Relaxed structures: CdHg7S3Te5

One point defect at a time was put into CdHg7S3Te5: S vacancy (site 2 of 3); Hg vacancy (site 4 of 7). The perfect cell has 32 atoms. Its lattice was held, and the atoms relaxed.

A neutral Hg vacancy (site 4 of 7) in CdHg7S3Te5 (P1), 32-atom cell, relaxed in r2SCAN:
31
Lattice="-7.435 2.2399 0.0326 -0.0023 -8.9673 0.0012 4.6646 2.241 15.1425" pbc="T T T"
Te -4.842 -6.75 0.37
Te -4.83 -2.232 0.373
Hg -4.16 -4.496 1.936
Hg -4.129 -0.008 2.01
Te -1.338 -4.497 2.308
Te -1.317 0.005 2.285
Hg -0.779 -6.712 4.015
Hg -0.863 -2.259 4.004
Te -5.339 -4.489 4.479
Te -5.421 0.01 4.481
Hg -4.627 -2.238 6.089
Hg -4.527 2.25 6.09
Te -1.878 -1.991 6.567
Te -1.803 1.959 6.565
Hg -1.16 -4.489 7.649
S 1.379 0.027 8.061
S 1.423 -4.472 8.215
Hg 2.172 -6.822 9.225
Hg 2.13 -2.048 9.35
S -2.851 -0.004 9.938
S -2.773 -4.498 9.961
Hg -2.451 -2.196 11.134
Hg -2.338 2.164 11.173
Te 0.54 2.238 11.629
Te 0.457 -2.251 11.659
Hg 1.375 -4.484 13.108
Hg 1.369 -0.017 13.097
S 3.92 -4.487 13.574
S 3.923 -0.01 13.566
Cd 4.472 -6.736 14.756
Cd 4.486 -2.246 14.77

A neutral Hg vacancy (site 4 of 7) in CdHg7S3Te5 (P1), 32-atom cell, relaxed in PBEsol:
31
Lattice="-7.3616 2.216 0.0264 -0.0038 -8.8766 0.0018 4.631 2.2181 15.0149" pbc="T T T"
Te -4.797 -6.68 0.367
Te -4.783 -2.216 0.368
Hg -4.098 -4.452 1.919
Hg -4.074 -0.011 1.974
Te -1.311 -4.457 2.305
Te -1.291 0.008 2.263
Hg -0.739 -6.659 3.995
Hg -0.83 -2.227 3.973
Te -5.268 -4.445 4.443
Te -5.357 0.015 4.431
Hg -4.577 -2.206 6.028
Hg -4.477 2.217 6.037
Te -1.85 -1.941 6.518
Te -1.774 1.909 6.525
Hg -1.206 -4.443 7.621
S 1.355 0.026 7.989
S 1.386 -4.427 8.13
Hg 2.138 -6.744 9.154
Hg 2.094 -2.07 9.238
S -2.818 -0.003 9.804
S -2.749 -4.445 9.87
Hg -2.382 -2.149 11.052
Hg -2.316 2.134 11.061
Te 0.531 2.215 11.526
Te 0.467 -2.229 11.555
Hg 1.368 -4.445 13.006
Hg 1.367 -0.013 12.993
S 3.892 -4.437 13.446
S 3.897 -0.011 13.438
Cd 4.44 -6.667 14.629
Cd 4.448 -2.222 14.661
